Relaxed structures: LiSr3Ru2O9

In LiSr3Ru2O9, one Sr atom in 9 (site 1 of 2) was replaced by Ca, Ba or W. All runs used one cell of 45 atoms, in which the atoms and the lattice relaxed.

LiSr3Ru2O9 (P-3), relaxed in r2SCAN:
{"group": "P-3", "cell": {"a": 5.517, "c": 6.777}, "sites": [["Li", "1a", 0, 0, 0], ["O", "3f", 0, 0.5, 0.5], ["O", "6g", 0.172, 0.3445, 0.8247], ["Ru", "2d", "1/3", "2/3", 0.6699], ["Sr", "1b", 0, 0, 0.5], ["Sr", "2d", "1/3", "2/3", 0.1537]]}

LiSr3Ru2O9 (P-3), relaxed in PBEsol:
{"group": "P-3", "cell": {"a": 5.488, "c": 6.741}, "sites": [["Li", "1a", 0, 0, 0], ["O", "3f", 0, 0.5, 0.5], ["O", "6g", 0.1715, 0.3434, 0.8254], ["Ru", "2d", "1/3", "2/3", 0.6693], ["Sr", "1b", 0, 0, 0.5], ["Sr", "2d", "1/3", "2/3", 0.152]]}

Ca substituting for Sr (site 1 of 2) in LiSr3Ru2O9 (P-3), 1 in 9, relaxed in r2SCAN (doubtful: the cell's symmetry or starting geometry may have kept it from a lower structure):
{"group": "R-3", "cell": {"a": 9.531, "c": 20.312}, "sites": [["Ca", "3b", 0, 0, 0.5], ["Li", "3a", 0, 0, 0], ["Li", "6c", 0, 0, 0.3338], ["O", "9d", 0, 0.5, 0.5], ["O", "18f", 0.0004, 0.8312, 0.607], ["O", "18f", 0.0015, 0.8277, 0.2753], ["O", "18f", 0.0019, 0.501, 0.1665], ["O", "18f", 0.0023, 0.1737, 0.0584], ["Ru", "18f", 0.0002, 0.6684, 0.5566], ["Sr", "6c", 0, 0, 0.1669], ["Sr", "18f", 0.0001, 0.6671, 0.7181]]}

Ca substituting for Sr (site 1 of 2) in LiSr3Ru2O9 (P-3), 1 in 9, relaxed in PBEsol (doubtful: the cell's symmetry or starting geometry may have kept it from a lower structure):
{"group": "R-3", "cell": {"a": 9.483, "c": 20.206}, "sites": [["Ca", "3b", 0, 0, 0.5], ["Li", "3a", 0, 0, 0], ["Li", "6c", 0, 0, 0.3337], ["O", "9d", 0, 0.5, 0.5], ["O", "18f", 0.0006, 0.8317, 0.6072], ["O", "18f", 0.0013, 0.828, 0.2756], ["O", "18f", 0.0013, 0.501, 0.1664], ["O", "18f", 0.0022, 0.1731, 0.0582], ["Ru", "18f", 0.0003, 0.6682, 0.5564], ["Sr", "6c", 0, 0, 0.1669], ["Sr", "18f", 0, 0.333, 0.2824]]}

Ba substituting for Sr (site 1 of 2) in LiSr3Ru2O9 (P-3), 1 in 9, relaxed in r2SCAN (doubtful: the cell's symmetry or starting geometry may have kept it from a lower structure):
{"group": "R-3", "cell": {"a": 9.598, "c": 20.345}, "sites": [["Ba", "3b", 0, 0, 0.5], ["Li", "3a", 0, 0, 0], ["Li", "6c", 0, 0, 0.3325], ["O", "9d", 0, 0.5, 0.5], ["O", "18f", 0.0009, 0.1774, 0.3904], ["O", "18f", 0.0028, 0.1725, 0.7254], ["O", "18f", 0.0031, 0.8299, 0.9416], ["O", "18f", 0.0036, 0.5018, 0.8331], ["Ru", "18f", 0.0003, 0.3363, 0.4432], ["Sr", "6c", 0, 0, 0.1665], ["Sr", "18f", 0.0005, 0.3348, 0.2822]]}

Ba substituting for Sr (site 1 of 2) in LiSr3Ru2O9 (P-3), 1 in 9, relaxed in PBEsol (doubtful: the cell's symmetry or starting geometry may have kept it from a lower structure):
{"group": "R-3", "cell": {"a": 9.545, "c": 20.238}, "sites": [["Ba", "3b", 0, 0, 0.5], ["Li", "3a", 0, 0, 0], ["Li", "6c", 0, 0, 0.3327], ["O", "9d", 0, 0.5, 0.5], ["O", "18f", 0.0012, 0.1765, 0.3902], ["O", "18f", 0.0024, 0.1717, 0.7252], ["O", "18f", 0.003, 0.8301, 0.9419], ["O", "18f", 0.003, 0.502, 0.8329], ["Ru", "18f", 0.0005, 0.336, 0.4434], ["Sr", "6c", 0, 0, 0.1664], ["Sr", "18f", 0.0002, 0.3346, 0.2827]]}

W substituting for Sr (site 1 of 2) in LiSr3Ru2O9 (P-3), 1 in 9, relaxed in r2SCAN (doubtful: the cell's symmetry or starting geometry may have kept it from a lower structure):
{"group": "R-3", "cell": {"a": 9.707, "c": 20.19}, "sites": [["Li", "3a", 0, 0, 0], ["Li", "6c", 0, 0, 0.3257], ["O", "9d", 0, 0.5, 0.5], ["O", "18f", 0.0026, 0.8083, 0.2886], ["O", "18f", 0.0286, 0.1915, 0.0599], ["O", "18f", 0.0388, 0.8762, 0.5662], ["O", "18f", 0.0421, 0.5022, 0.8493], ["Ru", "18f", 0.0009, 0.6685, 0.2165], ["Sr", "6c", 0, 0, 0.1588], ["Sr", "18f", 0.0012, 0.3563, 0.6172], ["W", "3b", 0, 0, 0.5]]}

W substituting for Sr (site 1 of 2) in LiSr3Ru2O9 (P-3), 1 in 9, relaxed in PBEsol (doubtful: the cell's symmetry or starting geometry may have kept it from a lower structure):
{"group": "R-3", "cell": {"a": 9.653, "c": 20.04}, "sites": [["Li", "3a", 0, 0, 0], ["Li", "6c", 0, 0, 0.3293], ["O", "9d", 0, 0.5, 0.5], ["O", "18f", 0.0029, 0.8078, 0.2892], ["O", "18f", 0.0288, 0.1902, 0.0599], ["O", "18f", 0.0408, 0.8775, 0.5676], ["O", "18f", 0.041, 0.5013, 0.8497], ["Ru", "18f", 0.0003, 0.3348, 0.1165], ["Sr", "6c", 0, 0, 0.1591], ["Sr", "18f", 0.0007, 0.358, 0.6173], ["W", "3b", 0, 0, 0.5]]}
